Relaxed structures: Sn3GeSi2

The Si and Ge atoms of Sn3GeSi2 were arranged in different patterns on the sites that they share. All patterns used one cell of 12 atoms with 6 of these sites, and the atoms and the lattice relaxed.

Sn3GeSi2 (I-4m2), relaxed in HSE06 (VASP):
{"group": "I-4m2", "cell": {"a": 4.273, "c": 18.131}, "sites": [["Ge", "2d", 0, 0.5, 0.75], ["Si", "4f", 0, 0.5, 0.0824], ["Sn", "2b", 0, 0, 0.5], ["Sn", "4e", 0, 0, 0.1647]]}

Sn3GeSi2 (started in I-4m2), relaxed in SCAN (VASP):
{"group": "F222", "cell": {"a": 6.054, "b": 6.056, "c": 18.152}, "sites": [["Ge", "4d", 0.25, 0.25, 0.75], ["Si", "8h", 0.25, 0.25, 0.0826], ["Sn", "4b", 0, 0, 0.5], ["Sn", "8g", 0, 0, 0.1649]]}

Sn3GeSi2 (C2221), relaxed in PBEsol (VASP) (doubtful: it relaxed to a cell whose proportions differ from the given one's by over 8%):
{"group": "C222_1", "cell": {"a": 6.035, "b": 18.08, "c": 6.034}, "sites": [["Ge", "4b", 0, 0.0841, 0.25], ["Si", "4b", 0, 0.2506, 0.75], ["Si", "4b", 0, 0.4166, 0.25], ["Sn", "4a", 0.2452, 0.5, 0], ["Sn", "8c", 0.2475, 0.3324, 0.4954]]}

Sn3GeSi2 (C2221), relaxed in r2SCAN (VASP):
{"group": "C222_1", "cell": {"a": 6.052, "b": 18.139, "c": 6.051}, "sites": [["Ge", "4b", 0, 0.084, 0.25], ["Si", "4b", 0, 0.2506, 0.75], ["Si", "4b", 0, 0.4165, 0.25], ["Sn", "4a", 0.2452, 0.5, 0], ["Sn", "8c", 0.2476, 0.3324, 0.4957]]}

Sn3GeSi2 (C2221), relaxed in SCAN (VASP):
{"group": "C222_1", "cell": {"a": 6.055, "b": 18.146, "c": 6.057}, "sites": [["Ge", "4b", 0, 0.416, 0.25], ["Si", "4b", 0, 0.0834, 0.25], ["Si", "4b", 0, 0.2495, 0.75], ["Sn", "4a", 0.2456, 0, 0.5], ["Sn", "8c", 0.2477, 0.1676, 0.004]]}

Sn3GeSi2 (C222), relaxed in PBEsol (VASP) (doubtful: it relaxed to a cell whose proportions differ from the given one's by over 8%):
{"group": "C222", "cell": {"a": 6.035, "b": 18.08, "c": 6.035}, "sites": [["Ge", "4g", 0, 0.1666, 0], ["Si", "2b", 0, 0.5, 0], ["Si", "2d", 0, 0, 0.5], ["Si", "4h", 0, 0.3341, 0.5], ["Sn", "4k", 0.25, 0.25, 0.7439], ["Sn", "8l", 0.2476, 0.4176, 0.2514]]}

Sn3GeSi2 (C222), relaxed in r2SCAN (VASP):
{"group": "C222", "cell": {"a": 6.051, "b": 18.139, "c": 6.052}, "sites": [["Ge", "4g", 0, 0.3334, 0], ["Si", "2a", 0, 0, 0], ["Si", "2c", 0, 0.5, 0.5], ["Si", "4h", 0, 0.1659, 0.5], ["Sn", "4k", 0.25, 0.25, 0.2559], ["Sn", "8l", 0.2476, 0.0824, 0.7486]]}

Sn3GeSi2 (C222), relaxed in SCAN (VASP):
{"group": "C222", "cell": {"a": 6.054, "b": 18.146, "c": 6.057}, "sites": [["Ge", "4h", 0, 0.3334, 0.5], ["Si", "2b", 0, 0.5, 0], ["Si", "2d", 0, 0, 0.5], ["Si", "4g", 0, 0.166, 0], ["Sn", "4k", 0.25, 0.25, 0.7555], ["Sn", "8l", 0.2478, 0.0825, 0.2487]]}
